Computed properties of WMo2Te6 (C2/m)

WMo2Te6 was built from TaMo2Te6 (C2/m) by replacing Ta by W.

How was it computed?
Our DFT code relaxed the cell in r2SCAN+rVV10, with our DFT code's soft PAW datasets, plane waves to 500 eV, Gaussian smearing of 0.1 eV. That geometry also served for the hybrid HSE06 (our DFT code). A copy was also relaxed with rVV10 (VASP).

Computing times, on virtual CPUs of a shared AMD EPYC server
Method | k-points | One run
r2SCAN+rVV10 (our DFT code) | 9×9×9 | 3 min on 2 CPUs
r2SCAN+rVV10 (VASP) | 9×9×9 | not given
rVV10 (VASP) | 9×9×9 | not given
MS-PBEl (VASP) | 9×9×9 | not given
r2SCAN (our DFT code) | 9×9×9 | 87 s on 2 CPUs
HSE06 (our DFT code) | 9×9×9 | 98 s on 16 CPUs
One run is the wall time to compute the 9-atom cell from scratch, at fixed geometry with those k-points, plus any analysis of its bands, orbitals and charges, which differs between methods.

The cell's proportions changed by 24% as it relaxed. A machine-learned potential finds that this structure, once disturbed, distorts and gains at least 18 meV per atom. HSE06 tends to make a metal's bands too wide and its moments too large, so a GGA is often nearer to measurement. The density of states is a broadened average over interpolated bands, and can be 20% or more from the value at the Fermi level itself.

Where are the atoms?
The crystal is monoclinic (C2/m). Its primitive cell in POSCAR format:
WMo2Te6
1.0
0 -3.512 0
-7.3012 1.756 0.7218
-2.4492 1.756 -8.8386
Mo Te W
2 6 1
Direct
0.6353 0.9866 0.2841
0.3647 0.0134 0.7159
0.0133 0.2784 0.7482
0.9867 0.7216 0.2518
0.6879 0.7962 0.5797
0.3121 0.2038 0.4203
0.6685 0.2672 0.0699
0.3315 0.7328 0.9301
0 0 0

What does the calculation predict?
Property | Method and value
Formation energy (eV/atom) | r2SCAN+rVV10 gives −0.123, rVV10 gives −0.014
Volume per atom (Å³) | r2SCAN+rVV10 gives 25.87, rVV10 gives 26.84
Density of states at E_F (states/eV per atom) | r2SCAN+rVV10 gives 0.55, HSE06 gives 0.41, rVV10 gives 0.60

It has no band gap in r2SCAN+rVV10, and the states at the Fermi level are mainly Mo d and Te p. It has none in HSE06 either.